Computed properties of Hg3S2Te (Imm2)

This crystal was derived from Zn3S2Te (Imm2; itself made from ZnS by substitution) by replacing Zn by Hg.

r2SCAN: meta-GGA DFT (our DFT code), gave the structure
PBEsol: plane-wave DFT (our DFT code), relaxed for itself

Computing times, on virtual CPUs of a shared AMD EPYC server
Method | k-points | One run
r2SCAN (our DFT code) | 6×6×6 | 75 s on 1 CPU
PBEsol (our DFT code) | 6×6×6 | 38 s on 1 CPU
TPSS (VASP) | 6×6×6 | not given
HISS (our DFT code) | 4×4×4 | 75 s on 2 CPUs
HSE06 (VASP) | 4×4×4 | not given
One run is the wall time to compute the 6-atom cell from scratch, at fixed geometry with those k-points, plus any analysis of its bands, orbitals and charges, which differs between methods.

The formation energy's elemental references include the S8 molecule. For the thermal conductivity, force constants were fitted to randomly displaced supercells, with k-meshes of their own, for the phonons' Boltzmann equation with three-phonon, four-phonon and isotope scattering. The crystal is perfect, ordered and at its 0 K volume, and conduction and scattering by electrons are left out. With PBEsol, half of about 90 measured crystals came within a fifth and nine in ten within a factor of 1.7, not counting the softest and most anharmonic, for which no value is given. Heat that tunnels between modes is added, by Wigner's formula. Where a gap was too narrow for Born charges, long-range dipole forces are left out, which in tests changed a value by up to about 10%. Where vibrations are sensitive to thermal motion, as here, PBEsol has typically come out a sixth too low. A random alloy can conduct several times less than an ordered one, and tens of times less if its masses differ widely.

The crystal is orthorhombic (Imm2). Its primitive cell in extended XYZ format, in Å:
6
Lattice="-4.3488 0 0 0 0 -6.115 2.1744 -6.5271 -3.0575" pbc="T T T"
S 0 -2.218 -1.53
S -2.174 -4.309 -4.588
Hg 0 0 -0.23
Hg -2.174 -2.319 -2.952
Hg 0 -4.208 -6.01
Te -2.174 0 -4.564

At 0 K, r2SCAN finds no imaginary vibration at the zone centre.

Formation energy (eV/atom): r2SCAN gives −0.200, PBEsol gives −0.165
Volume per atom (Å³): r2SCAN gives 28.93, PBEsol gives 28.13
Mean lattice thermal conductivity at 300 K (W/(m K)): PBEsol gives 0.8
Bulk modulus (GPa): PBEsol gives 53

It has no band gap in r2SCAN. In VASP, PBEsol gives a mean lattice thermal conductivity at 300 K of 0.7 W/(m K) (while in our DFT code it gives 0.8 W/(m K)).